TaW4CrN6 (P-6m2)

TaW4CrN6 was built from TaW4MoN6 (P-6m2; itself made from WN by substitution) by replacing Mo by Cr.

We optimised the atoms and lattice with plane-wave r2SCAN in VASP, keeping the symmetry. For comparison we relaxed it with PBEsol (VASP) and the machine-learned potential MACE-MPA-0.

Computing times, on virtual CPUs of a shared Intel Xeon server
Method | k-points | One run
r2SCAN (VASP) | 13×13×2 | 8.6 min on 6 CPUs
PBEsol (VASP) | 13×13×2 | 4.2 min on 4 CPUs
MGGAC (VASP) | 13×13×2 | 8.4 min on 4 CPUs
MACE-MPA-0 | n/a | under 1 s on 1 CPU
One run is the wall time to compute the 12-atom cell from scratch, at fixed geometry with those k-points, plus any analysis of its bands, orbitals and charges, which differs between methods.

r2SCAN tends to overstate a metal's moments. The density of states is a broadened average over interpolated bands, and can be 20% or more from the value at the Fermi level itself. The spins were started parallel, and another order may lie lower.

The crystal is hexagonal, P-6m2 (No. 187), with a = 2.889 Å, c = 17.079 Å. Its sites are N 2i (2/3, 1/3, 0.4131), 2i (2/3, 1/3, 0.2527), 2i (2/3, 1/3, 0.0867); Cr 1b (0, 0, 1/2); Ta 1a (0, 0, 0); W 2g (0, 0, 0.3366), 2g (0, 0, 0.1691).

Formation energy (eV/atom): r2SCAN gives −0.441, PBEsol gives −0.533, MACE-MPA-0 gives −0.396
Spin moment per atom (μB): r2SCAN gives 0.28, PBEsol gives 0.04
Volume per atom (Å³): r2SCAN gives 10.29, PBEsol gives 9.88, MACE-MPA-0 gives 9.90
Bulk modulus (GPa): MACE-MPA-0 gives 371
Density of states within 0.4 eV of E_F (states/eV per atom): r2SCAN gives 0.46, PBEsol gives 0.57

It has no band gap in r2SCAN, and the states at the Fermi level are mainly W d and Cr d.

At 0 K, MACE-MPA-0 finds no imaginary vibration in a supercell of 48 atoms.